Relaxed structures: WMoO4

In WMoO4, every Mo atom was replaced by Ti, V, Ta or Ir. Each began in the structure of WMoO4, and the atoms and the lattice relaxed within its symmetry.

WMoO4 (P-6m2), relaxed in vdW-DF-C09 (SIESTA):
{"group": "P-6m2", "cell": {"a": 2.809, "c": 9.909}, "sites": [["Mo", "1a", 0, 0, 0], ["O", "2g", 0, 0, 0.3749], ["O", "2h", "1/3", "2/3", 0.1238], ["W", "1d", "1/3", "2/3", 0.5]]}

WTiO4 (P-6m2), unstable to distortion according to a learned potential, relaxed in PBE+D3(BJ) (VASP):
{"group": "P-6m2", "cell": {"a": 2.851, "c": 9.718}, "sites": [["O", "2g", 0, 0, 0.3737], ["O", "2h", "1/3", "2/3", 0.1164], ["Ti", "1a", 0, 0, 0], ["W", "1d", "1/3", "2/3", 0.5]]}

WTiO4 (P-6m2), unstable to distortion according to a learned potential, relaxed in vdW-DF-C09 (SIESTA):
{"group": "P-6m2", "cell": {"a": 2.836, "c": 9.647}, "sites": [["O", "2g", 0, 0, 0.3731], ["O", "2h", "1/3", "2/3", 0.1173], ["Ti", "1a", 0, 0, 0], ["W", "1d", "1/3", "2/3", 0.5]]}

WVO4 (P-6m2), spin-polarized, relaxed in vdW-DF-C09 (SIESTA):
{"group": "P-6m2", "cell": {"a": 2.778, "c": 9.664}, "sites": [["O", "2g", 0, 0, 0.3715], ["O", "2h", "1/3", "2/3", 0.1163], ["V", "1a", 0, 0, 0], ["W", "1d", "1/3", "2/3", 0.5]]}

WTaO4 (P-6m2), relaxed in PBE+D3(BJ) (VASP):
{"group": "P-6m2", "cell": {"a": 2.898, "c": 9.884}, "sites": [["O", "2g", 0, 0, 0.377], ["O", "2h", "1/3", "2/3", 0.1221], ["Ta", "1a", 0, 0, 0], ["W", "1d", "1/3", "2/3", 0.5]]}

WTaO4 (P-6m2), relaxed in vdW-DF-C09 (SIESTA):
{"group": "P-6m2", "cell": {"a": 2.881, "c": 9.738}, "sites": [["O", "2g", 0, 0, 0.3753], ["O", "2h", "1/3", "2/3", 0.1236], ["Ta", "1a", 0, 0, 0], ["W", "1d", "1/3", "2/3", 0.5]]}

WIrO4 (P-6m2), unstable to distortion according to a learned potential, relaxed in vdW-DF-C09 (SIESTA):
{"group": "P-6m2", "cell": {"a": 2.864, "c": 9.716}, "sites": [["Ir", "1a", 0, 0, 0], ["O", "2g", 0, 0, 0.3741], ["O", "2h", "1/3", "2/3", 0.1293], ["W", "1d", "1/3", "2/3", 0.5]]}

WTiO4 (P-6m2), held on the lattice of WMoO4, relaxed in PBE+D3(BJ) (VASP):
{"group": "P-6m2", "cell": {"a": 2.823, "c": 10.0}, "sites": [["O", "2g", 0, 0, 0.3763], ["O", "2h", "1/3", "2/3", 0.1137], ["Ti", "1a", 0, 0, 0], ["W", "1d", "1/3", "2/3", 0.5]]}

WTiO4 (P-6m2), held on the lattice of WMoO4, relaxed in vdW-DF-C09 (SIESTA):
{"group": "P-6m2", "cell": {"a": 2.809, "c": 9.91}, "sites": [["O", "2g", 0, 0, 0.3754], ["O", "2h", "1/3", "2/3", 0.1147], ["Ti", "1a", 0, 0, 0], ["W", "1d", "1/3", "2/3", 0.5]]}
